Relaxed structures: In2CrMnO6

In In2CrMnO6, one O atom in 18 (site 4 of 6) was replaced by N, P or S. All runs used one cell of 30 atoms, in which the atoms and the lattice relaxed.

In2CrMnO6 (P1), spin-polarized, relaxed in r2SCAN:
30
Lattice="-2.6642 1.8175 -4.6286 -5.1741 2.8421 4.6243 7.6888 4.6661 -0.0094" pbc="T T T"
In 2.463 4.834 -3.954
O -1.765 3.014 -3.316
O 3.515 6.551 -3.306
O 0.522 4.83 -3.21
Cr -0.077 3.226 -2.282
Cr 2.436 7.89 -2.29
In -0.139 6.274 -1.673
In 5.037 6.276 -1.675
O -0.674 1.756 -1.02
O -3.694 3.323 -0.955
O 1.482 3.325 -0.956
O -1.014 4.459 -0.967
O 4.162 4.461 -0.969
O 1.839 6.42 -1.027
Mn -0.001 0.005 -0.005
Mn -2.663 4.667 -0.011
Mn 2.513 4.669 -0.012
In -0.049 3.014 0.676
In 2.465 7.678 0.669
O -4.172 4.73 1.326
O 1.003 4.732 1.324
O -1.763 5.859 1.307
O 3.412 5.861 1.305
O -1.99 3.01 1.42
O 0.524 7.674 1.413
Cr -0.076 6.07 2.34
In -2.65 4.454 2.957
O -0.673 4.6 3.603
O -3.525 2.639 3.663
O 1.484 6.169 3.666

In2CrMnO6 (P1), spin-polarized, relaxed in HISS:
30
Lattice="-2.6477 1.8101 -4.6186 -5.1274 2.8239 4.6033 7.6188 4.627 -0.0043" pbc="T T T"
Mn 4.97 6.435 -4.616
In 2.438 4.792 -3.946
O -1.761 2.998 -3.327
O 3.478 6.49 -3.305
O 0.532 4.803 -3.187
Cr -0.084 3.204 -2.268
Cr 2.404 7.834 -2.276
In -0.149 6.229 -1.676
In 4.982 6.227 -1.672
O -0.688 1.764 -1.016
O -3.655 3.298 -0.957
O 1.477 3.295 -0.953
O -1.021 4.443 -0.976
O 4.11 4.44 -0.972
O 1.8 6.393 -1.024
Mn -2.645 4.63 -0.005
Mn 2.486 4.627 -0.001
In -0.045 2.985 0.669
In 2.442 7.614 0.661
O -4.137 4.685 1.306
O 0.995 4.683 1.31
O -1.757 5.82 1.28
O 3.374 5.818 1.284
O -1.952 2.995 1.428
O 0.536 7.625 1.42
Cr -0.08 6.026 2.339
In -2.633 4.421 2.939
O -3.505 2.635 3.639
O -0.684 4.585 3.591
O 1.48 6.117 3.654

N substituting for O (site 4 of 6) in In2CrMnO6 (P1), 1 in 18, spin-polarized, relaxed in r2SCAN:
30
Lattice="-2.6621 1.7598 -4.5831 -5.1974 2.8393 4.6287 7.7299 4.6397 0.0113" pbc="T T T"
In 2.472 4.792 -3.903
O -1.733 2.91 -3.242
O 3.557 6.477 -3.228
O 0.527 4.755 -3.15
Cr -0.03 3.11 -2.225
Cr 2.46 7.798 -2.227
In -0.143 6.202 -1.609
In 5.123 6.222 -1.576
O 4.173 4.415 -0.956
O 1.838 6.355 -0.977
N -0.608 1.589 -0.897
O -3.718 3.279 -0.918
O 1.527 3.294 -0.934
O -1.015 4.377 -0.933
Mn -0.022 0.046 -0.019
Mn -2.656 4.603 0.026
Mn 2.528 4.63 0.009
In -0.037 2.973 0.724
In 2.471 7.631 0.723
O -4.161 4.685 1.342
O 1.003 4.713 1.343
O -1.757 5.822 1.325
O 3.433 5.823 1.327
O 0.481 7.684 1.348
O -1.996 3.014 1.464
Cr -0.088 6.063 2.333
In -2.633 4.432 3
O -0.64 4.604 3.602
O -3.574 2.643 3.686
O 1.5 6.211 3.655

N substituting for O (site 4 of 6) in In2CrMnO6 (P1), 1 in 18, spin-polarized, relaxed in PBEsol:
30
Lattice="-2.6569 1.7368 -4.5423 -5.1988 2.8329 4.6061 7.739 4.6318 0.0175" pbc="T T T"
In 2.481 4.77 -3.844
O -1.706 2.89 -3.199
O 3.564 6.463 -3.177
O 0.513 4.731 -3.131
Cr -0.031 3.089 -2.205
Cr 2.479 7.763 -2.2
In -0.129 6.178 -1.562
In 5.141 6.202 -1.536
O 1.867 6.312 -0.953
N -0.59 1.592 -0.898
O -3.724 3.268 -0.907
O 1.52 3.292 -0.93
O -1.007 4.348 -0.917
O 4.18 4.386 -0.945
Mn -0.023 0.043 -0.033
Mn -2.649 4.584 0.03
Mn 2.536 4.614 0.013
In -0.032 2.967 0.741
In 2.484 7.61 0.755
O 1.007 4.718 1.345
O -1.74 5.792 1.34
O 3.458 5.801 1.342
O -2.018 2.998 1.44
O -4.16 4.683 1.351
O 0.479 7.651 1.353
Cr -0.082 6.044 2.325
In -2.632 4.417 3.01
O -0.625 4.576 3.585
O 1.482 6.197 3.635
O -3.563 2.614 3.657

N substituting for O (site 4 of 6) in In2CrMnO6 (P1), 1 in 18, spin-polarized, relaxed in HSE06:
30
Lattice="-2.6552 1.7661 -4.5911 -5.1796 2.8305 4.6271 7.6969 4.6221 0.0059" pbc="T T T"
In 2.46 4.781 -3.917
O -1.736 2.906 -3.261
O 3.538 6.461 -3.252
O 0.533 4.746 -3.149
Cr -0.03 3.108 -2.225
Cr 2.44 7.783 -2.233
In -0.151 6.189 -1.625
In 5.095 6.202 -1.591
O 4.146 4.409 -0.967
O 1.818 6.354 -0.99
N -0.616 1.595 -0.892
O -3.7 3.275 -0.924
O 1.526 3.287 -0.94
O -1.024 4.374 -0.945
Mn -0.022 0.048 -0.012
Mn -2.65 4.591 0.026
Mn 2.515 4.615 0.01
In -0.041 2.96 0.721
In 2.454 7.607 0.709
O -4.148 4.67 1.328
O 0.999 4.69 1.332
O -1.757 5.808 1.304
O 3.412 5.806 1.307
O 0.479 7.661 1.343
O -1.981 3.006 1.475
Cr -0.092 6.045 2.334
In -2.629 4.421 2.991
O -0.647 4.601 3.597
O 1.499 6.194 3.648
O -3.575 2.647 3.682

N substituting for O (site 4 of 6) in In2CrMnO6 (P1), 1 in 18, spin-polarized, relaxed in HISS:
30
Lattice="-2.6427 1.7544 -4.5769 -5.1506 2.8167 4.612 7.6598 4.6026 0.0107" pbc="T T T"
In 2.453 4.753 -3.905
O -1.732 2.894 -3.254
O 3.52 6.424 -3.246
O 0.545 4.727 -3.131
Cr -0.029 3.094 -2.215
Cr 2.428 7.745 -2.222
In -0.148 6.156 -1.618
In 5.063 6.169 -1.59
O 4.126 4.393 -0.96
O 1.803 6.329 -0.98
N -0.629 1.603 -0.887
O -3.678 3.251 -0.922
O 1.524 3.266 -0.934
O -1.016 4.357 -0.94
Mn -0.023 0.048 -0.01
Mn -2.637 4.564 0.03
Mn 2.503 4.591 0.016
In -0.037 2.947 0.72
In 2.446 7.57 0.707
O -4.126 4.639 1.321
O 0.999 4.659 1.33
O -1.747 5.78 1.3
O 3.393 5.782 1.303
O 0.492 7.62 1.353
O -1.959 2.996 1.476
Cr -0.085 6.013 2.333
In -2.612 4.4 2.979
O -0.649 4.58 3.594
O 1.501 6.16 3.639
O -3.56 2.644 3.667

P substituting for O (site 4 of 6) in In2CrMnO6 (P1), 1 in 18, spin-polarized, relaxed in r2SCAN:
30
Lattice="-2.6875 1.9252 -4.705 -5.2296 2.8087 4.6274 7.7557 4.7226 -0.0961" pbc="T T T"
In 2.467 4.943 -4.18
O 0.503 4.983 -3.469
O 3.552 6.614 -3.401
O -1.699 2.884 -3.303
Cr 0.021 3.347 -2.431
Cr 2.41 8.039 -2.441
In -0.115 6.461 -1.894
In 4.961 6.311 -1.738
O -1.253 4.704 -1.456
O 1.63 3.562 -1.297
O 1.853 6.551 -1.191
O -3.751 3.451 -1.071
O 4.177 4.464 -1.087
O -6.269 4.5 -0.973
P -0.586 1.883 -0.711
Mn 2.496 4.729 -0.165
Mn -2.625 4.69 -0.058
Mn -0.106 9.326 -0.051
In 2.501 7.781 0.534
O -1.732 5.951 1.066
O -4.162 4.785 1.218
O 0.995 4.807 1.182
O 3.431 5.944 1.174
O 0.515 7.728 1.228
In 0.004 2.949 1.509
O -2.127 3.076 1.52
Cr -0.115 6.121 2.178
In -2.775 4.478 3.01
O -0.703 4.595 3.408
O 1.499 6.213 3.582

P substituting for O (site 4 of 6) in In2CrMnO6 (P1), 1 in 18, spin-polarized, relaxed in PBEsol:
30
Lattice="-2.6771 1.9094 -4.6599 -5.2219 2.8024 4.597 7.7467 4.7148 -0.0944" pbc="T T T"
In 2.472 4.927 -4.121
O 0.489 4.959 -3.447
O 3.553 6.61 -3.358
O -1.673 2.862 -3.263
Cr 0.019 3.334 -2.423
Cr 2.425 8.008 -2.418
In -0.104 6.445 -1.85
In 4.968 6.294 -1.693
O -1.234 4.678 -1.435
O 1.602 3.556 -1.279
O 1.876 6.509 -1.172
O -3.745 3.442 -1.058
O 4.167 4.435 -1.077
O -6.243 4.452 -0.958
P -0.553 1.877 -0.708
Mn 2.492 4.719 -0.164
Mn -2.61 4.67 -0.049
Mn -0.094 9.298 -0.045
In 2.505 7.76 0.558
O -1.72 5.927 1.084
O -4.159 4.788 1.215
O 0.998 4.821 1.175
O 3.446 5.921 1.176
O 0.504 7.701 1.225
In 0.001 2.957 1.505
O -2.147 3.06 1.489
Cr -0.115 6.108 2.164
In -2.772 4.464 3.009
O -0.69 4.575 3.375
O 1.482 6.214 3.554

S substituting for O (site 4 of 6) in In2CrMnO6 (P1), 1 in 18, spin-polarized, relaxed in r2SCAN:
30
Lattice="-2.7641 1.7823 -4.7128 -5.1577 2.856 4.614 7.8461 4.774 0.1438" pbc="T T T"
In 2.467 4.858 -4.01
O -1.729 3.084 -3.232
O 0.551 4.951 -3.212
O 3.548 6.551 -3.228
Cr -5.364 3.226 -2.355
Cr -0.044 3.345 -2.315
In -0.071 6.355 -1.66
In 4.901 6.356 -1.585
S -0.693 1.526 -1.013
O -3.769 3.368 -1.016
O -6.214 4.42 -0.995
O -0.965 4.529 -0.958
O 1.531 3.382 -0.91
O 4.183 4.483 -0.914
O 1.921 6.519 -0.948
Mn -2.633 4.702 -0.037
Mn 2.557 4.738 0.044
Mn 0 9.182 0.155
In -5.207 3.043 0.641
In 0.05 3.066 0.858
O -4.126 4.802 1.259
O -1.727 5.922 1.305
O -1.972 3.073 1.448
O 1.09 4.813 1.365
O 3.557 6.001 1.427
O 0.594 7.78 1.375
Cr -0.033 6.109 2.365
In -2.624 4.512 2.967
O -0.629 4.651 3.609
O 1.51 6.169 3.695

S substituting for O (site 4 of 6) in In2CrMnO6 (P1), 1 in 18, spin-polarized, relaxed in PBEsol:
30
Lattice="-2.7207 1.8502 -4.6697 -5.168 2.8303 4.5744 7.7723 4.7449 0.0339" pbc="T T T"
In 2.474 4.89 -4
O -1.736 3.104 -3.313
O 0.528 4.987 -3.265
O 3.535 6.624 -3.293
Cr -0.071 3.378 -2.379
Cr -5.319 3.285 -2.329
In -0.08 6.378 -1.678
In 4.814 6.329 -1.598
S -0.654 1.538 -1.131
O -3.76 3.416 -1.016
O 1.487 3.425 -0.979
O 4.157 4.444 -0.966
O -6.191 4.455 -0.985
O -0.984 4.536 -1.023
O 1.929 6.516 -1.036
Mn -2.646 4.743 -0.098
Mn 2.526 4.729 -0.011
Mn -0.026 9.249 0.076
In -5.206 3.057 0.683
In -0.007 3.072 0.772
O -4.133 4.85 1.21
O 1.053 4.802 1.318
O -1.724 5.909 1.251
O 3.502 5.968 1.322
O 0.517 7.713 1.288
O -2.02 3.042 1.405
Cr -0.049 6.1 2.284
In -2.654 4.507 2.918
O -0.64 4.614 3.53
O 1.504 6.169 3.642

S substituting for O (site 4 of 6) in In2CrMnO6 (P1), 1 in 18, spin-polarized, relaxed in HSE06:
30
Lattice="-2.7556 1.8022 -4.7241 -5.1395 2.8521 4.6102 7.8008 4.7573 0.1302" pbc="T T T"
In 2.449 4.859 -4.037
O 3.531 6.548 -3.259
O -1.725 3.091 -3.235
O 0.553 4.954 -3.22
Cr -5.348 3.242 -2.363
Cr -0.047 3.356 -2.312
In -0.089 6.358 -1.688
In 4.867 6.352 -1.605
S -0.694 1.544 -1.001
O -3.754 3.379 -1.023
O -6.207 4.442 -1.018
O -0.992 4.553 -0.998
O 1.891 6.534 -0.98
O 1.528 3.384 -0.913
O 4.146 4.49 -0.939
Mn -2.627 4.705 -0.042
Mn 2.538 4.728 0.036
Mn -0.013 9.184 0.135
In -5.19 3.043 0.625
In 0.057 3.041 0.881
O -4.113 4.79 1.248
O 1.071 4.802 1.339
O -1.736 5.92 1.267
O 3.521 5.984 1.389
O 0.583 7.777 1.352
O -1.956 3.064 1.457
Cr -0.046 6.104 2.356
In -2.631 4.504 2.954
O -0.651 4.66 3.592
O 1.488 6.148 3.673

S substituting for O (site 4 of 6) in In2CrMnO6 (P1), 1 in 18, spin-polarized, relaxed in HISS:
30
Lattice="-2.7402 1.7883 -4.7031 -5.1187 2.8394 4.5978 7.7651 4.7304 0.1287" pbc="T T T"
In 2.443 4.828 -4.02
O -1.724 3.08 -3.219
O 0.565 4.929 -3.201
O 3.518 6.5 -3.241
Cr -5.323 3.222 -2.351
Cr -0.044 3.333 -2.303
In -0.088 6.316 -1.677
In 4.844 6.316 -1.599
S -0.701 1.534 -0.992
O -3.735 3.353 -1.013
O -6.177 4.424 -1.009
O -0.989 4.53 -0.989
O 1.874 6.5 -0.972
O 1.527 3.358 -0.911
O 4.127 4.471 -0.935
Mn -2.616 4.675 -0.032
Mn 2.527 4.698 0.043
Mn -0.012 9.134 0.144
In -5.166 3.027 0.621
In 0.054 3.027 0.87
O -4.095 4.754 1.25
O 1.066 4.767 1.335
O -1.731 5.889 1.267
O 3.498 5.955 1.38
O 0.589 7.737 1.35
O -1.937 3.055 1.458
Cr -0.044 6.072 2.354
In -2.619 4.479 2.949
O -0.658 4.64 3.591
O 1.483 6.104 3.666
